Relaxed structures: AgH3NBr

Films of AgH3NBr with (010) faces were cut to different thicknesses. Each has the bulk's composition, and bare surfaces. The in-plane lattice was held at the bulk's, and all atoms relaxed.

AgH3NBr (P21/m), relaxed in HSE06:
{"group": "P2_1/m", "cell": {"a": 4.413, "b": 6.305, "c": 6.869, "beta": 98.63}, "sites": [["Ag", "2e", 0.1434, 0.25, 0.0257], ["Br", "2e", 0.4778, 0.25, 0.7612], ["H", "2e", 0.1011, 0.25, 0.4192], ["H", "4f", 0.1922, 0.6197, 0.699], ["N", "2e", 0.0578, 0.75, 0.7045]]}

AgH3NBr (P21/m), relaxed in PBEsol:
{"group": "P2_1/m", "cell": {"a": 4.227, "b": 5.913, "c": 6.679, "beta": 97.84}, "sites": [["Ag", "2e", 0.1332, 0.25, 0.0207], ["Br", "2e", 0.4969, 0.25, 0.7563], ["H", "2e", 0.1148, 0.25, 0.4258], ["H", "4f", 0.2001, 0.6091, 0.691], ["N", "2e", 0.0583, 0.75, 0.6991]]}

AgH3NBr (P21/m), relaxed in r2SCAN+D3(BJ)-ATM:
{"group": "P2_1/m", "cell": {"a": 4.203, "b": 5.791, "c": 6.742, "beta": 96.49}, "sites": [["Ag", "2e", 0.1565, 0.25, 0.0262], ["Br", "2e", 0.4662, 0.75, 0.2437], ["H", "2e", 0.1299, 0.25, 0.4291], ["H", "4f", 0.1845, 0.6086, 0.6759], ["N", "2e", 0.0445, 0.75, 0.6886]]}

The (010) surface of AgH3NBr (P21/m), 5.9 Å film, relaxed in HSE06:
12
Lattice="6.8944 -0.0697 0 -0.6369 4.3751 0 0 0 17.6267" pbc="T T F"
H 1.583 3.574 6.36
H 2.785 0.46 7.227
N 1.414 4.131 7.189
Ag 0.002 0.544 7.305
Br 4.956 2.071 7.324
H 1.547 3.516 7.99
H 4.71 0.789 9.637
Br 1.302 2.235 10.303
Ag 6.255 3.761 10.322
N 4.844 0.175 10.438
H 3.473 3.846 10.4
H 4.674 0.731 11.266

The (010) surface of AgH3NBr (P21/m), 5.9 Å film, relaxed in PBEsol:
12
Lattice="6.6789 -0.0003 0 -0.575 4.1875 0 0 0 17.6267" pbc="T T F"
H 1.596 3.408 6.396
N 1.464 3.963 7.247
H 2.797 0.478 7.276
Br 4.771 2.096 7.406
Ag 0.052 0.577 7.454
H 1.606 3.323 8.047
H 4.498 0.864 9.58
Br 1.333 2.091 10.221
Ag 6.052 3.61 10.173
N 4.64 0.224 10.38
H 3.307 3.709 10.351
H 4.508 0.779 11.23

The (010) surface of AgH3NBr (P21/m), 5.9 Å film, relaxed in r2SCAN:
12
Lattice="6.8255 0.0701 0 -0.5435 4.2061 0 0 0 17.6267" pbc="T T F"
H 1.738 3.544 6.372
N 1.579 4.058 7.231
H 2.857 0.556 7.293
Br 4.917 2.289 7.406
Ag 0.08 0.652 7.475
H 1.731 3.402 7.996
H 4.551 0.875 9.63
Br 1.365 1.987 10.221
Ag 6.202 3.624 10.152
H 3.425 3.72 10.333
N 4.703 0.219 10.396
H 4.544 0.732 11.255

The (010) surface of AgH3NBr (P21/m), 5.9 Å film, relaxed in r2SCAN+D3(BJ)-ATM:
12
Lattice="6.7446 0.0869 0 -0.5258 4.1678 0 0 0 17.6267" pbc="T T F"
H 1.754 3.497 6.388
N 1.591 4.017 7.243
H 2.852 0.554 7.303
Br 4.835 2.299 7.405
Ag 0.082 0.654 7.479
H 1.743 3.364 8.012
H 4.475 0.89 9.615
Ag 6.137 3.6 10.147
Br 1.384 1.956 10.222
H 3.367 3.701 10.324
N 4.627 0.238 10.384
H 4.465 0.757 11.239

The (010) surface of AgH3NBr (P21/m), 8.9 Å film, relaxed in HSE06:
18
Lattice="6.8944 -0.0697 0 -0.6369 4.3751 0 0 0 20.5862" pbc="T T F"
H 1.624 3.528 6.335
H 2.802 0.459 7.145
N 1.441 4.118 7.137
Ag 0.004 0.484 7.202
Br 4.992 2.062 7.174
H 1.58 3.542 7.964
H 4.72 0.798 9.472
N 4.832 0.208 10.293
Br 1.323 2.301 10.293
Ag 6.151 3.647 10.293
H 3.433 3.908 10.293
H 4.72 0.798 11.115
H 1.58 3.542 12.622
Ag 0.004 0.484 13.385
H 2.802 0.459 13.441
Br 4.992 2.062 13.413
N 1.441 4.118 13.449
H 1.624 3.528 14.251

The (010) surface of AgH3NBr (P21/m), 8.9 Å film, relaxed in PBEsol:
18
Lattice="6.6789 -0.0003 0 -0.575 4.1875 0 0 0 20.5862" pbc="T T F"
H 1.603 3.376 6.467
H 2.796 0.48 7.299
Br 4.791 2.089 7.348
N 1.474 3.954 7.304
Ag 0.036 0.519 7.496
H 1.638 3.339 8.117
H 4.492 0.845 9.458
N 4.614 0.249 10.293
Br 1.336 2.119 10.293
Ag 5.991 3.572 10.293
H 3.292 3.724 10.293
H 4.492 0.845 11.128
H 1.638 3.339 12.469
Ag 0.036 0.519 13.09
Br 4.791 2.089 13.238
H 2.796 0.48 13.287
N 1.474 3.954 13.283
H 1.603 3.376 14.119

The (010) surface of AgH3NBr (P21/m), 8.9 Å film, relaxed in r2SCAN:
18
Lattice="6.8255 0.0701 0 -0.5435 4.2061 0 0 0 20.5862" pbc="T T F"
H 1.723 3.492 6.44
H 2.852 0.529 7.318
N 1.581 4.022 7.291
Br 4.932 2.256 7.367
Ag 0.059 0.57 7.542
H 1.759 3.384 8.065
H 4.52 0.813 9.472
N 4.659 0.226 10.293
Br 1.361 1.999 10.293
Ag 6.112 3.538 10.293
H 3.39 3.717 10.293
H 4.52 0.813 11.114
H 1.759 3.384 12.521
Ag 0.059 0.57 13.045
Br 4.932 2.256 13.22
H 2.852 0.529 13.268
N 1.581 4.022 13.295
H 1.723 3.492 14.147

The (010) surface of AgH3NBr (P21/m), 8.9 Å film, relaxed in r2SCAN+D3(BJ)-ATM:
18
Lattice="6.7446 0.0869 0 -0.5258 4.1678 0 0 0 20.5862" pbc="T T F"
H 1.73 3.454 6.459
H 2.848 0.53 7.332
N 1.592 3.987 7.31
Br 4.847 2.271 7.387
Ag 0.064 0.583 7.574
H 1.775 3.348 8.083
H 4.432 0.827 9.473
N 4.573 0.239 10.293
Br 1.372 1.959 10.293
Ag 6.038 3.508 10.293
H 3.323 3.691 10.293
H 4.432 0.827 11.113
H 1.775 3.348 12.503
Ag 0.064 0.583 13.012
Br 4.847 2.271 13.199
H 2.848 0.53 13.254
N 1.592 3.987 13.276
H 1.73 3.454 14.127

The (010) surface of AgH3NBr (P21/m), 11.8 Å film, relaxed in HSE06:
24
Lattice="6.8944 -0.0697 0 -0.6369 4.3751 0 0 0 23.5457" pbc="T T F"
H 1.62 3.574 6.228
N 1.438 4.146 7.043
Ag 0.002 0.516 7.129
H 2.798 0.487 7.067
Br 4.984 2.086 7.111
H 1.577 3.552 7.858
H 4.707 0.804 9.416
N 4.825 0.196 10.224
Br 1.309 2.28 10.174
Ag 6.154 3.652 10.19
H 3.432 3.89 10.209
H 4.71 0.765 11.059
H 1.548 3.54 12.487
H 2.826 0.415 13.337
N 1.433 4.11 13.322
Ag 0.104 0.653 13.356
Br 4.949 2.026 13.371
H 1.55 3.502 14.129
H 4.68 0.753 15.688
Br 1.273 2.219 16.435
Ag 6.255 3.79 16.417
N 4.82 0.159 16.503
H 3.459 3.818 16.479
H 4.637 0.732 17.317

The (010) surface of AgH3NBr (P21/m), 11.8 Å film, relaxed in PBEsol:
24
Lattice="6.6789 -0.0003 0 -0.575 4.1875 0 0 0 23.5457" pbc="T T F"
H 1.579 3.358 6.443
H 2.777 0.45 7.29
N 1.453 3.924 7.287
Br 4.771 2.058 7.371
Ag 0.016 0.486 7.501
H 1.621 3.298 8.092
H 4.495 0.836 9.496
N 4.617 0.232 10.326
Br 1.329 2.096 10.271
Ag 6.011 3.588 10.326
H 3.303 3.699 10.309
H 4.48 0.817 11.165
H 1.624 3.37 12.381
H 2.801 0.488 13.236
Ag 0.093 0.599 13.22
N 1.487 3.956 13.22
Br 4.775 2.091 13.275
H 1.609 3.351 14.049
H 4.483 0.889 15.454
Ag 6.087 3.701 16.045
Br 1.333 2.129 16.175
N 4.651 0.263 16.259
H 3.327 3.737 16.256
H 4.525 0.829 17.103

The (010) surface of AgH3NBr (P21/m), 11.8 Å film, relaxed in r2SCAN:
24
Lattice="6.8255 0.0701 0 -0.5435 4.2061 0 0 0 23.5457" pbc="T T F"
H 1.71 3.51 6.413
H 2.835 0.531 7.317
N 1.565 4.023 7.275
Br 4.916 2.252 7.397
Ag 0.042 0.561 7.544
H 1.746 3.37 8.036
H 4.546 0.839 9.529
N 4.683 0.234 10.338
Br 1.372 2.006 10.27
Ag 6.153 3.588 10.333
H 3.425 3.716 10.307
H 4.524 0.798 11.17
H 1.758 3.479 12.376
H 2.857 0.56 13.239
Ag 0.129 0.689 13.212
N 1.599 4.042 13.208
Br 4.91 2.27 13.276
H 1.736 3.437 14.016
H 4.536 0.906 15.51
Ag 6.24 3.715 16.002
Br 1.366 2.024 16.149
H 3.447 3.746 16.229
N 4.717 0.253 16.27
H 4.572 0.766 17.133

The (010) surface of AgH3NBr (P21/m), 11.8 Å film, relaxed in r2SCAN+D3(BJ)-ATM:
24
Lattice="6.7446 0.0869 0 -0.5258 4.1678 0 0 0 23.5457" pbc="T T F"
H 1.725 3.475 6.461
N 1.581 3.992 7.321
H 2.834 0.539 7.358
Br 4.835 2.271 7.438
Ag 0.049 0.577 7.599
H 1.766 3.342 8.083
H 4.467 0.847 9.537
N 4.602 0.246 10.348
Br 1.388 1.965 10.293
H 3.366 3.685 10.316
Ag 6.088 3.561 10.363
H 4.433 0.813 11.176
H 1.786 3.442 12.37
H 2.853 0.57 13.23
Ag 0.131 0.694 13.183
N 1.617 4.009 13.197
Br 4.831 2.29 13.253
H 1.752 3.408 14.009
H 4.453 0.913 15.462
Ag 6.17 3.678 15.947
Br 1.384 1.983 16.108
N 4.638 0.262 16.224
H 3.385 3.716 16.188
H 4.494 0.78 17.084

The (010) surface of AgH3NBr (P21/m), 14.8 Å film, relaxed in HSE06:
30
Lattice="6.8944 -0.0697 0 -0.6369 4.3751 0 0 0 26.5052" pbc="T T F"
H 1.623 3.555 6.189
H 2.796 0.473 7.024
N 1.437 4.131 7.001
Ag 0.002 0.499 7.075
Br 4.981 2.065 7.051
H 1.575 3.54 7.819
H 4.713 0.766 9.337
N 4.829 0.164 10.149
Br 1.325 2.267 10.129
Ag 6.156 3.618 10.135
H 3.437 3.857 10.137
H 4.709 0.74 10.979
H 1.562 3.572 12.431
H 2.827 0.472 13.253
Ag 0.103 0.687 13.253
Br 4.952 2.064 13.253
N 1.44 4.16 13.253
H 1.562 3.572 14.074
H 4.709 0.74 15.526
N 4.829 0.164 16.356
Br 1.325 2.267 16.376
Ag 6.156 3.618 16.37
H 3.437 3.857 16.369
H 4.713 0.766 17.168
H 1.575 3.54 18.687
Ag 0.002 0.499 19.43
H 2.796 0.473 19.482
Br 4.981 2.065 19.454
N 1.437 4.131 19.504
H 1.623 3.555 20.316

The (010) surface of AgH3NBr (P21/m), 14.8 Å film, relaxed in PBEsol:
30
Lattice="6.6789 -0.0003 0 -0.575 4.1875 0 0 0 26.5052" pbc="T T F"
H 1.586 3.365 6.461
H 2.782 0.465 7.297
N 1.459 3.939 7.3
Br 4.778 2.073 7.36
Ag 0.022 0.501 7.5
H 1.626 3.32 8.111
H 4.508 0.849 9.481
N 4.629 0.25 10.315
Br 1.342 2.119 10.291
Ag 6.023 3.608 10.328
H 3.315 3.717 10.303
H 4.491 0.841 11.149
H 1.623 3.371 12.419
H 2.796 0.502 13.253
Ag 0.081 0.581 13.253
Br 4.784 2.106 13.253
N 1.487 3.964 13.253
H 1.623 3.371 14.086
H 4.491 0.841 15.356
N 4.629 0.25 16.19
Br 1.342 2.119 16.214
Ag 6.023 3.608 16.178
H 3.315 3.717 16.202
H 4.508 0.849 17.024
H 1.626 3.32 18.395
Ag 0.022 0.501 19.005
Br 4.778 2.073 19.146
H 2.782 0.465 19.208
N 1.459 3.939 19.205
H 1.586 3.365 20.044

The (010) surface of AgH3NBr (P21/m), 14.8 Å film, relaxed in r2SCAN:
30
Lattice="6.8255 0.0701 0 -0.5435 4.2061 0 0 0 26.5052" pbc="T T F"
H 1.708 3.483 6.444
H 2.845 0.521 7.317
N 1.571 4.017 7.295
Br 4.926 2.254 7.394
Ag 0.052 0.568 7.552
H 1.751 3.379 8.069
H 4.549 0.831 9.513
N 4.686 0.235 10.328
Br 1.377 2.008 10.3
Ag 6.159 3.593 10.338
H 3.429 3.715 10.305
H 4.525 0.808 11.153
H 1.741 3.457 12.432
H 2.837 0.566 13.253
Ag 0.101 0.653 13.253
Br 4.908 2.272 13.253
N 1.586 4.04 13.253
H 1.741 3.457 14.073
H 4.525 0.808 15.352
N 4.686 0.235 16.178
Br 1.377 2.008 16.205
Ag 6.159 3.593 16.167
H 3.429 3.715 16.2
H 4.549 0.831 16.992
H 1.751 3.379 18.436
Ag 0.052 0.568 18.953
Br 4.926 2.254 19.112
H 2.845 0.521 19.188
N 1.571 4.017 19.21
H 1.708 3.483 20.061

The (010) surface of AgH3NBr (P21/m), 14.8 Å film, relaxed in r2SCAN+D3(BJ)-ATM:
30
Lattice="6.7446 0.0869 0 -0.5258 4.1678 0 0 0 26.5052" pbc="T T F"
H 1.736 3.46 6.509
H 2.849 0.535 7.388
N 1.594 3.99 7.362
Br 4.849 2.272 7.456
Ag 0.063 0.58 7.628
H 1.777 3.349 8.133
H 4.466 0.835 9.543
Br 1.388 1.963 10.34
H 3.365 3.68 10.335
N 4.6 0.242 10.36
Ag 6.087 3.56 10.388
H 4.429 0.817 11.181
H 1.745 3.421 12.433
H 2.814 0.572 13.253
Ag 0.086 0.652 13.253
Br 4.81 2.286 13.253
N 1.586 4.003 13.253
H 1.745 3.421 14.072
H 4.429 0.817 15.324
N 4.6 0.242 16.146
Ag 6.087 3.56 16.118
Br 1.388 1.963 16.165
H 3.365 3.68 16.171
H 4.466 0.835 16.963
H 1.777 3.349 18.372
Ag 0.063 0.58 18.877
Br 4.849 2.272 19.049
H 2.849 0.535 19.117
N 1.594 3.99 19.143
H 1.736 3.46 19.996
